Relaxed structures: In3Al3PAs5

Biaxial strain was applied to In3Al3PAs5 in the (0001) plane. Positive strain is tensile. Indices refer to the conventional cell of the ordered crystal (P3m1). The atoms and the rest of the lattice relaxed, so that the only stress is the imposed one.

In3Al3PAs5 (P3m1), relaxed in LDA (VASP):
{"group": "P3m1", "cell": {"a": 4.103, "c": 20.129}, "sites": [["Al", "1a", 0, 0, 0.3813], ["Al", "1b", "1/3", "2/3", 0.0449], ["Al", "1b", "1/3", "2/3", 0.5319], ["As", "1a", 0, 0, 0.008], ["As", "1b", "1/3", "2/3", 0.1657], ["As", "1b", "1/3", "2/3", 0.6526], ["As", "1c", "2/3", "1/3", 0.3439], ["As", "1c", "2/3", "1/3", 0.8297], ["In", "1a", 0, 0, 0.8781], ["In", "1c", "2/3", "1/3", 0.2143], ["In", "1c", "2/3", "1/3", 0.7009], ["P", "1a", 0, 0, 0.4987]]}

In3Al3PAs5 (P3m1), -3% biaxial strain in the (0001) plane, relaxed in LDA (VASP):
{"group": "P3m1", "cell": {"a": 3.98, "c": 20.496}, "sites": [["Al", "1a", 0, 0, 0.3824], ["Al", "1b", "1/3", "2/3", 0.0461], ["Al", "1b", "1/3", "2/3", 0.5326], ["As", "1a", 0, 0, 0.0068], ["As", "1b", "1/3", "2/3", 0.1643], ["As", "1b", "1/3", "2/3", 0.6508], ["As", "1c", "2/3", "1/3", 0.3427], ["As", "1c", "2/3", "1/3", 0.8282], ["In", "1a", 0, 0, 0.8799], ["In", "1c", "2/3", "1/3", 0.2161], ["In", "1c", "2/3", "1/3", 0.7025], ["P", "1a", 0, 0, 0.4975]]}

In3Al3PAs5 (P3m1), -1.5% biaxial strain in the (0001) plane, relaxed in LDA (VASP):
{"group": "P3m1", "cell": {"a": 4.042, "c": 20.312}, "sites": [["Al", "1a", 0, 0, 0.3818], ["Al", "1b", "1/3", "2/3", 0.0455], ["Al", "1b", "1/3", "2/3", 0.5322], ["As", "1a", 0, 0, 0.0074], ["As", "1b", "1/3", "2/3", 0.1651], ["As", "1b", "1/3", "2/3", 0.6517], ["As", "1c", "2/3", "1/3", 0.3433], ["As", "1c", "2/3", "1/3", 0.829], ["In", "1a", 0, 0, 0.879], ["In", "1c", "2/3", "1/3", 0.2152], ["In", "1c", "2/3", "1/3", 0.7017], ["P", "1a", 0, 0, 0.4981]]}

In3Al3PAs5 (P3m1), +1.5% biaxial strain in the (0001) plane, relaxed in LDA (VASP):
{"group": "P3m1", "cell": {"a": 4.165, "c": 19.958}, "sites": [["Al", "1a", 0, 0, 0.3808], ["Al", "1b", "1/3", "2/3", 0.0444], ["Al", "1b", "1/3", "2/3", 0.5316], ["As", "1a", 0, 0, 0.0085], ["As", "1b", "1/3", "2/3", 0.1664], ["As", "1b", "1/3", "2/3", 0.6535], ["As", "1c", "2/3", "1/3", 0.3443], ["As", "1c", "2/3", "1/3", 0.8304], ["In", "1a", 0, 0, 0.8773], ["In", "1c", "2/3", "1/3", 0.2134], ["In", "1c", "2/3", "1/3", 0.7002], ["P", "1a", 0, 0, 0.4992]]}

In3Al3PAs5 (P3m1), +3% biaxial strain in the (0001) plane, relaxed in LDA (VASP):
{"group": "P3m1", "cell": {"a": 4.227, "c": 19.796}, "sites": [["Al", "1a", 0, 0, 0.3803], ["Al", "1b", "1/3", "2/3", 0.0439], ["Al", "1b", "1/3", "2/3", 0.5314], ["As", "1a", 0, 0, 0.009], ["As", "1b", "1/3", "2/3", 0.167], ["As", "1b", "1/3", "2/3", 0.6543], ["As", "1c", "2/3", "1/3", 0.3448], ["As", "1c", "2/3", "1/3", 0.831], ["In", "1a", 0, 0, 0.8765], ["In", "1c", "2/3", "1/3", 0.2126], ["In", "1c", "2/3", "1/3", 0.6995], ["P", "1a", 0, 0, 0.4997]]}

In3Al3PAs5 (P3m1), +3% biaxial strain in the (0001) plane, other dimensions held, relaxed in LDA (VASP):
{"group": "P3m1", "cell": {"a": 4.227, "c": 20.129}, "sites": [["Al", "1a", 0, 0, 0.3808], ["Al", "1b", "1/3", "2/3", 0.0445], ["Al", "1b", "1/3", "2/3", 0.532], ["As", "1a", 0, 0, 0.0084], ["As", "1b", "1/3", "2/3", 0.1666], ["As", "1b", "1/3", "2/3", 0.654], ["As", "1c", "2/3", "1/3", 0.3442], ["As", "1c", "2/3", "1/3", 0.8305], ["In", "1a", 0, 0, 0.8769], ["In", "1c", "2/3", "1/3", 0.213], ["In", "1c", "2/3", "1/3", 0.7001], ["P", "1a", 0, 0, 0.4991]]}
